Computed properties of SnGeSi14 (Amm2)

This crystal was built from GeSi7 (I-42m; itself made from Si by substitution) by replacing 50% of the Ge by Sn in an ordered pattern.

The geometry is from PBE (GPAW, 550 eV cutoff) under symmetry constraints. Single-point runs followed with the hybrid r2SCANh (VASP). Values from the machine-learned potential PET-MAD-S 1.6 follow a separate relaxation.

Computing times, on virtual CPUs of a shared server
Method | k-points | One run
PBE (GPAW) | 4×4×3 | 4.3 min on 2 CPUs
r2SCAN (VASP) | 4×4×3 | not given
r2SCANh (VASP) | 2×2×2 | not given
PET-MAD-S 1.6 | n/a | under 1 s on 1 CPU
One run is the wall time to compute the 16-atom cell from scratch, at fixed geometry with those k-points, plus any analysis of its bands, orbitals and charges, which differs between methods.

The crystal is orthorhombic (Amm2). Its primitive cell in extended XYZ format, in Å:
16
Lattice="-2.7811 2.7811 -5.5517 2.7811 -2.7811 -5.5517 -5.5672 -5.5672 0" pbc="T T T"
Si -1.306 1.306 -7.032
Si -1.359 -4.208 -6.935
Si 0 0 -5.559
Si -2.784 -2.784 -11.099
Si 1.306 -1.306 -7.032
Si -4.208 -1.359 -6.935
Si -2.765 -5.545 -2.775
Si -2.802 -0.022 -2.775
Si -4.079 -4.079 -9.642
Si -1.369 -1.369 -4.151
Si -5.545 -2.765 -2.775
Si -0.022 -2.802 -2.775
Si -4.198 -4.198 -4.151
Si -1.488 -1.488 -9.642
Sn 0 0 -11.101
Ge -2.784 -2.784 -5.552

Property | Method and value
Band gap (eV) | PBE gives 0.43, r2SCANh gives 1.09
Formation energy (eV/atom) | PBE gives 0.041, PET-MAD-S 1.6 gives 0.037
Volume per atom (Å³) | PBE gives 21.49, PET-MAD-S 1.6 gives 21.11
Bulk modulus (GPa) | PET-MAD-S 1.6 gives 82

In PBE the gap is indirect; the valence edge is mainly Si p. The tight-binding model GFN1-xTB disagrees on the band gap, giving 0.10 eV.

At 0 K, PET-MAD-S 1.6 finds no imaginary vibration in a supercell of 64 atoms. In PBE it is unstable against its elements.